Relaxed structures: Ti2HfCN2

One point defect at a time was put into Ti2HfCN2: N vacancy (next to 3 Hf and 3 Ti); Hf vacancy. The perfect cell has 24 atoms. Its lattice was held, and the atoms relaxed.

A neutral N vacancy (next to 3 Hf and 3 Ti) in Ti2HfCN2 (P3m1), 24-atom cell, relaxed in PBEsol (VASP):
{"group": "P3m1", "cell": {"a": 6.164, "c": 7.485}, "sites": [["C", "1c", "2/3", "1/3", 0.8419], ["C", "3d", 0.1664, 0.3329, 0.8454], ["Hf", "1b", "1/3", "2/3", 0.6663], ["Hf", "3d", 0.3373, 0.1687, 0.6703], ["N", "1b", "1/3", "2/3", 0.1686], ["N", "3d", 0.3302, 0.1651, 0.1734], ["N", "3d", 0.5004, 0.0007, 0.4872], ["Ti", "1a", 0, 0, 0.0067], ["Ti", "1c", "2/3", "1/3", 0.3264], ["Ti", "3d", 0.0006, 0.5003, 0.0061], ["Ti", "3d", 0.1742, 0.3485, 0.3188]]}

A neutral Hf vacancy in Ti2HfCN2 (P3m1), 24-atom cell, relaxed in PBEsol (VASP):
{"group": "P3m1", "cell": {"a": 6.164, "c": 7.485}, "sites": [["C", "1b", "1/3", "2/3", 0.844], ["C", "3d", 0.3379, 0.1689, 0.8503], ["Hf", "3d", 0.0001, 0.5001, 0.6673], ["N", "1a", 0, 0, 0.1711], ["N", "1c", "2/3", "1/3", 0.4895], ["N", "3d", 0.1723, 0.3447, 0.4774], ["N", "3d", 0.5009, 0.0017, 0.1723], ["Ti", "1b", "1/3", "2/3", 0.3171], ["Ti", "1c", "2/3", "1/3", 0.0089], ["Ti", "3d", 0.1623, 0.3247, 0.9984], ["Ti", "3d", 0.3227, 0.1613, 0.3348]]}
